Monoclinic SnSi2Ge2 from first principles

SnSi2Ge2 was derived from SnGe4 (C2/m; itself made from Ge by substitution) by replacing 50% of the Ge by Si in an ordered pattern.

r2SCAN: meta-GGA DFT (our DFT code), gave the structure
HSEsol: hybrid DFT (our DFT code), at the r2SCAN geometry
PBEsol: plane-wave DFT (our DFT code), relaxed for itself
MACE-MPA-0: machine-learned potential, relaxed for itself

Computing times, on virtual CPUs of a shared Intel Xeon (Granite Rapids) server
Method | k-points | One run
r2SCAN (our DFT code) | 7×7×7 | 3.3 min on 4 CPUs
r2SCAN (VASP) | 7×7×7 | not given
PBEsol (our DFT code) | 7×7×7 | 4.4 min on 2 CPUs
r2SCAN (our DFT code, second run) | 7×7×7 | 6.9 min on 1 CPU
HSEsol (our DFT code) | 4×4×4 | 10 min on 2 CPUs
MACE-MPA-0 | n/a | under 1 s on 1 CPU
One run is the wall time to compute the 10-atom cell from scratch, at fixed geometry with those k-points, plus any analysis of its bands, orbitals and charges, which differs between methods.

In r2SCAN, the conduction edge lies off the points of symmetry and was only roughly located, which at times puts the electron mass 10% or more off.

Band gap (eV): r2SCAN gives 0.47, HSEsol gives 0.75, PBEsol gives 0.19
Formation energy (eV/atom): r2SCAN gives 0.073, PBEsol gives 0.067, MACE-MPA-0 gives 0.079
Volume per atom (Å³): r2SCAN gives 23.78, PBEsol gives 23.64, MACE-MPA-0 gives 24.04
Bulk modulus (GPa): MACE-MPA-0 gives 67
Harmonic-mean electron mass (m_e): r2SCAN gives 0.258
Harmonic-mean hole mass (m_e): r2SCAN gives 0.12

In r2SCAN the gap is indirect; the valence edge is mainly Ge p, Sn p and Si p.

At 0 K, MACE-MPA-0 finds no imaginary vibration in a supercell of 80 atoms. In r2SCAN it is unstable against its elements.

data_SnSi2Ge2
_symmetry_space_group_name_H-M 'Cm'
_symmetry_Int_Tables_number 8
_cell_length_a 13.485
_cell_length_b 4.062
_cell_length_c 9.954
_cell_angle_alpha 90
_cell_angle_beta 119.28
_cell_angle_gamma 90
loop_
_atom_site_label
_atom_site_fract_x
_atom_site_fract_y
_atom_site_fract_z
Ge1 0.2016 0 0.4359
Si1 0.7997 0 0.5702
Ge2 0.9933 0 0.6168
Si2 0.5844 0 0.7613
Si3 0.4073 0 0.9899
Ge3 0.5892 0 0.0048
Ge4 0.4181 0 0.2378
Si4 0.0068 0 0.3826
Sn1 0.7967 0 0.8292
Sn2 0.2029 0 0.1715